Trigonal TaSn2PtTe8 from first principles

This crystal was modelled from TaSn2PtSe8 (P3m1; itself made from SnSe2 by substitution) by replacing Se by Te.

We optimised the atoms and lattice with plane-wave r2SCAN+rVV10 in VASP, keeping the symmetry. We then ran the hybrid HSE06 (VASP) and revTPSS (VASP) on the result. For comparison we relaxed it with rev-vdW-DF2 (VASP).

Computing times, on virtual CPUs of a shared AMD EPYC server
Method | k-points | One run
r2SCAN+rVV10 (VASP) | 9×9×1 | 4.9 min on 12 CPUs
rev-vdW-DF2 (VASP) | 9×9×1 | 4.1 min on 8 CPUs
revTPSS (VASP) | 9×9×1 | 28 min on 2 CPUs
HSE06 (VASP) | 8×8×1 | 12 min on 16 CPUs
One run is the wall time to compute the 12-atom cell from scratch, at fixed geometry with those k-points, plus any analysis of its bands, orbitals and charges, which differs between methods. HSE06 (VASP) takes its exact exchange from every second k-point along each axis.

A machine-learned potential finds that this structure, once disturbed, distorts and gains at least 12 meV per atom. HSE06 tends to make a metal's bands too wide and its moments too large, so a GGA is often nearer to measurement. The density of states is a broadened average over interpolated bands, and can be 20% or more from the value at the Fermi level itself.

The crystal is trigonal (P3m1). Its primitive cell in POSCAR format:
TaSn2PtTe8
1.0
4.0203 0 0
-2.0102 3.4817 0
0 0 25.3056
Te Sn Ta Pt
8 2 1 1
Direct
0.6667 0.3333 0.1817
0.3333 0.6667 0.0554
0.6667 0.3333 0.4473
0.3333 0.6667 0.323
0.6667 0.3333 0.6961
0.3333 0.6667 0.5784
0.6667 0.3333 0.9137
0.3333 0.6667 0.8041
0 0 0.9855
0 0 0.2524
0 0 0.5127
0 0 0.7499

Property | r2SCAN+rVV10 | HSE06 | rev-vdW-DF2 | revTPSS
Formation energy (eV/atom) | −0.241 | n/a | −0.182 | n/a
Volume per atom (Å³) | 29.52 | n/a | 28.85 | n/a
Density of states within 0.4 eV of E_F (states/eV per atom) | 0.44 | 0.31 | 0.57 | 0.49

It has no band gap in r2SCAN+rVV10, and the states at the Fermi level are mainly Te p and Ta d. It has none in HSE06 either.